Relaxed structures: InGa2P3

Biaxial strain was applied to InGa2P3 in the (0001) plane. Positive strain is tensile. Indices refer to the conventional cell of the ordered crystal (P3m1). On the cubic axes of the simpler crystal in which Ga and In aren't told apart, (0001) is of the type {111}. The atoms and the rest of the lattice relaxed, so that the only stress is the imposed one.

InGa2P3 (P3m1), relaxed in PBEsol+D3(BJ) (GPAW):
{"group": "P3m1", "cell": {"a": 3.932, "c": 9.67}, "sites": [["Ga", "1b", "1/3", "2/3", 0.6602], ["Ga", "1c", "2/3", "1/3", 0.3395], ["In", "1a", 0, 0, 0.0021], ["P", "1a", 0, 0, 0.2619], ["P", "1b", "1/3", "2/3", 0.9029], ["P", "1c", "2/3", "1/3", 0.5834]]}

InGa2P3 (P3m1), +0.5% biaxial strain in the (0001) plane, relaxed in PBEsol (VASP):
{"group": "P3m1", "cell": {"a": 3.965, "c": 9.685}, "sites": [["Ga", "1b", "1/3", "2/3", 0.6596], ["Ga", "1c", "2/3", "1/3", 0.3401], ["In", "1a", 0, 0, 0.0015], ["P", "1a", 0, 0, 0.2636], ["P", "1b", "1/3", "2/3", 0.9017], ["P", "1c", "2/3", "1/3", 0.5836]]}

InGa2P3 (P3m1), +0.5% biaxial strain in the (0001) plane, relaxed in PBEsol+D3(BJ) (GPAW):
{"group": "P3m1", "cell": {"a": 3.951, "c": 9.643}, "sites": [["Ga", "1b", "1/3", "2/3", 0.6599], ["Ga", "1c", "2/3", "1/3", 0.3391], ["In", "1a", 0, 0, 0.0015], ["P", "1a", 0, 0, 0.2623], ["P", "1b", "1/3", "2/3", 0.9035], ["P", "1c", "2/3", "1/3", 0.5838]]}

InGa2P3 (P3m1), +1% biaxial strain in the (0001) plane, relaxed in PBEsol (VASP):
{"group": "P3m1", "cell": {"a": 3.984, "c": 9.661}, "sites": [["Ga", "1b", "1/3", "2/3", 0.6594], ["Ga", "1c", "2/3", "1/3", 0.3397], ["In", "1a", 0, 0, 0.0009], ["P", "1a", 0, 0, 0.2638], ["P", "1b", "1/3", "2/3", 0.9023], ["P", "1c", "2/3", "1/3", 0.5839]]}

InGa2P3 (P3m1), +1% biaxial strain in the (0001) plane, relaxed in PBEsol+D3(BJ) (GPAW):
{"group": "P3m1", "cell": {"a": 3.971, "c": 9.616}, "sites": [["Ga", "1b", "1/3", "2/3", 0.6596], ["Ga", "1c", "2/3", "1/3", 0.3387], ["In", "1a", 0, 0, 0.0009], ["P", "1a", 0, 0, 0.2626], ["P", "1b", "1/3", "2/3", 0.904], ["P", "1c", "2/3", "1/3", 0.5842]]}

InGa2P3 (P3m1), +1.5% biaxial strain in the (0001) plane, relaxed in PBEsol (VASP):
{"group": "P3m1", "cell": {"a": 4.004, "c": 9.637}, "sites": [["Ga", "1b", "1/3", "2/3", 0.6592], ["Ga", "1c", "2/3", "1/3", 0.3394], ["In", "1a", 0, 0, 0.0004], ["P", "1a", 0, 0, 0.2641], ["P", "1b", "1/3", "2/3", 0.9028], ["P", "1c", "2/3", "1/3", 0.5842]]}

InGa2P3 (P3m1), +1.5% biaxial strain in the (0001) plane, relaxed in PBEsol+D3(BJ) (GPAW):
{"group": "P3m1", "cell": {"a": 3.991, "c": 9.589}, "sites": [["Ga", "1b", "1/3", "2/3", 0.6593], ["Ga", "1c", "2/3", "1/3", 0.3384], ["In", "1a", 0, 0, 0.0003], ["P", "1a", 0, 0, 0.2629], ["P", "1b", "1/3", "2/3", 0.9045], ["P", "1c", "2/3", "1/3", 0.5846]]}

InGa2P3 (P3m1), +1.5% biaxial strain in the (0001) plane, other dimensions held, relaxed in PBEsol (VASP):
{"group": "P3m1", "cell": {"a": 4.004, "c": 9.709}, "sites": [["Ga", "1b", "1/3", "2/3", 0.6596], ["Ga", "1c", "2/3", "1/3", 0.3398], ["In", "1a", 0, 0, 0.0007], ["P", "1a", 0, 0, 0.2636], ["P", "1b", "1/3", "2/3", 0.9024], ["P", "1c", "2/3", "1/3", 0.5838]]}

InGa2P3 (P3m1), +1.5% biaxial strain in the (0001) plane, other dimensions held, relaxed in PBEsol+D3(BJ) (GPAW):
{"group": "P3m1", "cell": {"a": 3.991, "c": 9.67}, "sites": [["Ga", "1b", "1/3", "2/3", 0.6599], ["Ga", "1c", "2/3", "1/3", 0.3389], ["In", "1a", 0, 0, 0.0007], ["P", "1a", 0, 0, 0.2624], ["P", "1b", "1/3", "2/3", 0.9041], ["P", "1c", "2/3", "1/3", 0.5841]]}
